Tetragonal RbLi2CrO4 from first principles

RbLi2CrO4 was built from KLi2CrO4 (I-42m) by replacing K by Rb.

HSE06: hybrid DFT (VASP), gave the structure
r2SCAN: meta-GGA DFT (VASP), relaxed for itself
PET-OMat-S: machine-learned potential, relaxed for itself
MGGAC: meta-GGA DFT (VASP), at the HSE06 geometry

Computing times, on virtual CPUs of a shared Intel Xeon server
Method | k-points | One run
HSE06 (VASP) | 3×3×3 | not given
r2SCAN (VASP) | 10×10×10 | not given
MGGAC (VASP) | 10×10×10 | not given
PET-OMat-S | n/a | under 1 s on 1 CPU
PBEsol+DMFT (w2dynamics) | 10×10×10 | 33 min on 6 CPUs
One run is the wall time to compute the 8-atom cell from scratch, at fixed geometry with those k-points, plus any analysis of its bands, orbitals and charges, which differs between methods. Semilocal runs correct the energies, forces and stresses of HSE06 (VASP) for a coarse k-mesh, and a single run's time leaves them out. DMFT's k-points and times are for primitive cells, which can have fewer atoms, and one run covers its bands and all the iterations of its loop.

MGGAC is a meta-GGA whose exchange comes from a model hole and depends on the kinetic energy density alone. The HSE06 k-mesh is coarse, which can put its gap about 0.05 eV off. Bulk RbLi2CrO4 was computed with parallel spins. At its relaxed geometry under PBEsol, the lower of two antiparallel starts ends within 15 meV per magnetic atom, so the true order is left open.

The crystal is tetragonal (I-42m). Its primitive cell in extended XYZ format, in Å:
8
Lattice="-2.6875 2.6875 3.6737 2.6875 -2.6875 3.6737 2.6875 2.6875 -3.6737" pbc="T T T"
Li 0 2.688 1.837
Li 2.688 0 1.837
O 0.947 0.947 2.633
O 0.947 -0.947 4.714
O 1.741 1.741 -1.041
O -0.947 0.947 4.714
Rb 0 0 0
Cr 0 0 3.674

Property | Method and value
Band gap (eV) | HSE06 gives 2.51, r2SCAN gives 0.42, MGGAC gives 0.66
Formation energy (eV/atom) | HSE06 gives −1.890, r2SCAN gives −2.074
Spin moment per atom (μB) | HSE06 gives 0.12, r2SCAN gives 0.13, MGGAC gives 0.12
Volume per atom (Å³) | HSE06 gives 13.27, r2SCAN gives 13.19, PET-OMat-S gives 13.74
Bulk modulus (GPa) | PET-OMat-S gives 50

Dynamical mean-field theory (PBEsol+DMFT in w2dynamics; U = 5.7 eV and J = 0.7 eV on Cr d; a static U of 8 eV on O p) describes the paramagnet at 600 K. Such results depend on U and J, and some true Mott insulators stay metals. The paramagnet is a metal whose quasiparticles are damped, so its mass enhancement is rough. It has a mass enhancement of 2.8 and unscreened d moments of up to 1.0 μB.

At 0 K, PET-OMat-S finds no imaginary vibration in a supercell of 64 atoms.